Relaxed structures: CaS3

Biaxial strain was applied to CaS3 in the (001) plane. Positive strain is tensile. The atoms and the rest of the lattice relaxed, so that the only stress is the imposed one.

CaS3 (Aea2), relaxed in GAM (VASP):
{"group": "Aea2", "cell": {"a": 6.982, "b": 7.693, "c": 7.017}, "sites": [["Ca", "4a", 0, 0, 0.9973], ["S", "4a", 0, 0, 0.4572], ["S", "8b", 0.1473, 0.1626, 0.631]]}

CaS3 (Aea2), relaxed in r2SCAN+D3(BJ)-ATM (our DFT code):
{"group": "Aea2", "cell": {"a": 6.651, "b": 7.77, "c": 6.785}, "sites": [["Ca", "4a", 0, 0, 0.9946], ["S", "4a", 0, 0, 0.4497], ["S", "8b", 0.146, 0.1699, 0.6361]]}

CaS3 (Aea2), relaxed in vdW-DF2 (SIESTA):
{"group": "Aea2", "cell": {"a": 6.911, "b": 7.872, "c": 7.039}, "sites": [["Ca", "4a", 0, 0, 0.9914], ["S", "4a", 0, 0, 0.4483], ["S", "8b", 0.1513, 0.1714, 0.6384]]}

CaS3 (Aea2), -0.75% biaxial strain in the (001) plane, relaxed in r2SCAN (our DFT code):
{"group": "Aea2", "cell": {"a": 6.671, "b": 7.731, "c": 6.895}, "sites": [["Ca", "4a", 0, 0, 0.9929], ["S", "4a", 0, 0, 0.4518], ["S", "8b", 0.1472, 0.1695, 0.6359]]}

CaS3 (Aea2), -0.75% biaxial strain in the (001) plane, relaxed in PBEsol (our DFT code):
{"group": "Aea2", "cell": {"a": 6.495, "b": 7.672, "c": 6.776}, "sites": [["Ca", "4a", 0, 0, 0.991], ["S", "4a", 0, 0, 0.4491], ["S", "8b", 0.1477, 0.1727, 0.6382]]}

CaS3 (Aea2), -0.75% biaxial strain in the (001) plane, relaxed in LDA (VASP):
{"group": "Aea2", "cell": {"a": 6.367, "b": 7.638, "c": 6.651}, "sites": [["Ca", "4a", 0, 0, 0.9917], ["S", "4a", 0, 0, 0.4469], ["S", "8b", 0.1467, 0.1745, 0.639]]}

CaS3 (Aea2), -0.75% biaxial strain in the (001) plane, relaxed in GAM (VASP):
{"group": "Aea2", "cell": {"a": 6.93, "b": 7.634, "c": 7.083}, "sites": [["Ca", "4a", 0, 0, 0.9945], ["S", "4a", 0, 0, 0.4589], ["S", "8b", 0.1483, 0.1635, 0.6316]]}

CaS3 (Aea2), -0.75% biaxial strain in the (001) plane, relaxed in r2SCAN+D3(BJ)-ATM (our DFT code):
{"group": "Aea2", "cell": {"a": 6.601, "b": 7.712, "c": 6.833}, "sites": [["Ca", "4a", 0, 0, 0.9926], ["S", "4a", 0, 0, 0.4508], ["S", "8b", 0.1469, 0.1707, 0.6366]]}

CaS3 (Aea2), -0.75% biaxial strain in the (001) plane, relaxed in vdW-DF2 (SIESTA):
{"group": "Aea2", "cell": {"a": 6.858, "b": 7.815, "c": 7.095}, "sites": [["Ca", "4a", 0, 0, 0.9893], ["S", "4a", 0, 0, 0.4496], ["S", "8b", 0.1522, 0.1722, 0.6388]]}

CaS3 (Aea2), -1.5% biaxial strain in the (001) plane, relaxed in r2SCAN (our DFT code):
{"group": "Aea2", "cell": {"a": 6.621, "b": 7.672, "c": 6.954}, "sites": [["Ca", "4a", 0, 0, 0.9903], ["S", "4a", 0, 0, 0.4533], ["S", "8b", 0.1483, 0.1703, 0.6364]]}

CaS3 (Aea2), -1.5% biaxial strain in the (001) plane, relaxed in PBEsol (our DFT code):
{"group": "Aea2", "cell": {"a": 6.446, "b": 7.614, "c": 6.831}, "sites": [["Ca", "4a", 0, 0, 0.9886], ["S", "4a", 0, 0, 0.4505], ["S", "8b", 0.1487, 0.1735, 0.6387]]}

CaS3 (Aea2), -1.5% biaxial strain in the (001) plane, relaxed in LDA (VASP):
{"group": "Aea2", "cell": {"a": 6.319, "b": 7.58, "c": 6.701}, "sites": [["Ca", "4a", 0, 0, 0.9895], ["S", "4a", 0, 0, 0.4481], ["S", "8b", 0.1476, 0.1752, 0.6395]]}

CaS3 (Aea2), -1.5% biaxial strain in the (001) plane, relaxed in GAM (VASP):
{"group": "Aea2", "cell": {"a": 6.878, "b": 7.577, "c": 7.151}, "sites": [["Ca", "4a", 0, 0, 0.9918], ["S", "4a", 0, 0, 0.4606], ["S", "8b", 0.1493, 0.1643, 0.6321]]}

CaS3 (Aea2), -1.5% biaxial strain in the (001) plane, relaxed in r2SCAN+D3(BJ)-ATM (our DFT code):
{"group": "Aea2", "cell": {"a": 6.551, "b": 7.654, "c": 6.888}, "sites": [["Ca", "4a", 0, 0, 0.9901], ["S", "4a", 0, 0, 0.4522], ["S", "8b", 0.1479, 0.1715, 0.6371]]}

CaS3 (Aea2), -1.5% biaxial strain in the (001) plane, relaxed in vdW-DF2 (SIESTA):
{"group": "Aea2", "cell": {"a": 6.806, "b": 7.755, "c": 7.155}, "sites": [["Ca", "4a", 0, 0, 0.9869], ["S", "4a", 0, 0, 0.451], ["S", "8b", 0.1532, 0.1729, 0.6393]]}

CaS3 (Aea2), -2.25% biaxial strain in the (001) plane, relaxed in r2SCAN (our DFT code):
{"group": "Aea2", "cell": {"a": 6.57, "b": 7.614, "c": 7.02}, "sites": [["Ca", "4a", 0, 0, 0.9875], ["S", "4a", 0, 0, 0.455], ["S", "8b", 0.1495, 0.1711, 0.637]]}

CaS3 (Aea2), -2.25% biaxial strain in the (001) plane, relaxed in PBEsol (our DFT code):
{"group": "Aea2", "cell": {"a": 6.397, "b": 7.556, "c": 6.893}, "sites": [["Ca", "4a", 0, 0, 0.9859], ["S", "4a", 0, 0, 0.4521], ["S", "8b", 0.1498, 0.1742, 0.6393]]}

CaS3 (Aea2), -2.25% biaxial strain in the (001) plane, relaxed in LDA (VASP):
{"group": "Aea2", "cell": {"a": 6.271, "b": 7.522, "c": 6.759}, "sites": [["Ca", "4a", 0, 0, 0.9869], ["S", "4a", 0, 0, 0.4496], ["S", "8b", 0.1486, 0.1759, 0.64]]}

CaS3 (Aea2), -2.25% biaxial strain in the (001) plane, relaxed in GAM (VASP):
{"group": "Aea2", "cell": {"a": 6.826, "b": 7.519, "c": 7.22}, "sites": [["Ca", "4a", 0, 0, 0.9891], ["S", "4a", 0, 0, 0.4623], ["S", "8b", 0.1504, 0.1651, 0.6326]]}

CaS3 (Aea2), -2.25% biaxial strain in the (001) plane, relaxed in r2SCAN+D3(BJ)-ATM (our DFT code):
{"group": "Aea2", "cell": {"a": 6.501, "b": 7.596, "c": 6.951}, "sites": [["Ca", "4a", 0, 0, 0.9874], ["S", "4a", 0, 0, 0.4538], ["S", "8b", 0.1491, 0.1722, 0.6376]]}

CaS3 (Aea2), -2.25% biaxial strain in the (001) plane, relaxed in vdW-DF2 (SIESTA):
{"group": "Aea2", "cell": {"a": 6.755, "b": 7.696, "c": 7.22}, "sites": [["Ca", "4a", 0, 0, 0.9843], ["S", "4a", 0, 0, 0.4526], ["S", "8b", 0.1543, 0.1737, 0.6398]]}

CaS3 (Aea2), -2.25% biaxial strain in the (001) plane, other dimensions held, relaxed in r2SCAN (our DFT code):
{"group": "Aea2", "cell": {"a": 6.57, "b": 7.614, "c": 6.844}, "sites": [["Ca", "4a", 0, 0, 0.9906], ["S", "4a", 0, 0, 0.4512], ["S", "8b", 0.1482, 0.1716, 0.6373]]}

CaS3 (Aea2), -2.25% biaxial strain in the (001) plane, other dimensions held, relaxed in PBEsol (our DFT code):
{"group": "Aea2", "cell": {"a": 6.397, "b": 7.556, "c": 6.727}, "sites": [["Ca", "4a", 0, 0, 0.9888], ["S", "4a", 0, 0, 0.4485], ["S", "8b", 0.1487, 0.1749, 0.6396]]}

CaS3 (Aea2), -2.25% biaxial strain in the (001) plane, other dimensions held, relaxed in LDA (VASP):
{"group": "Aea2", "cell": {"a": 6.271, "b": 7.522, "c": 6.605}, "sites": [["Ca", "4a", 0, 0, 0.9895], ["S", "4a", 0, 0, 0.4464], ["S", "8b", 0.1477, 0.1766, 0.6403]]}

CaS3 (Aea2), -2.25% biaxial strain in the (001) plane, other dimensions held, relaxed in GAM (VASP):
{"group": "Aea2", "cell": {"a": 6.826, "b": 7.519, "c": 7.017}, "sites": [["Ca", "4a", 0, 0, 0.9918], ["S", "4a", 0, 0, 0.4583], ["S", "8b", 0.1492, 0.1656, 0.6332]]}

CaS3 (Aea2), -2.25% biaxial strain in the (001) plane, other dimensions held, relaxed in r2SCAN+D3(BJ)-ATM (our DFT code):
{"group": "Aea2", "cell": {"a": 6.501, "b": 7.596, "c": 6.785}, "sites": [["Ca", "4a", 0, 0, 0.9903], ["S", "4a", 0, 0, 0.4503], ["S", "8b", 0.1479, 0.1728, 0.6379]]}

CaS3 (Aea2), -2.25% biaxial strain in the (001) plane, other dimensions held, relaxed in vdW-DF2 (SIESTA):
{"group": "Aea2", "cell": {"a": 6.755, "b": 7.696, "c": 7.039}, "sites": [["Ca", "4a", 0, 0, 0.9873], ["S", "4a", 0, 0, 0.449], ["S", "8b", 0.1531, 0.1741, 0.6401]]}
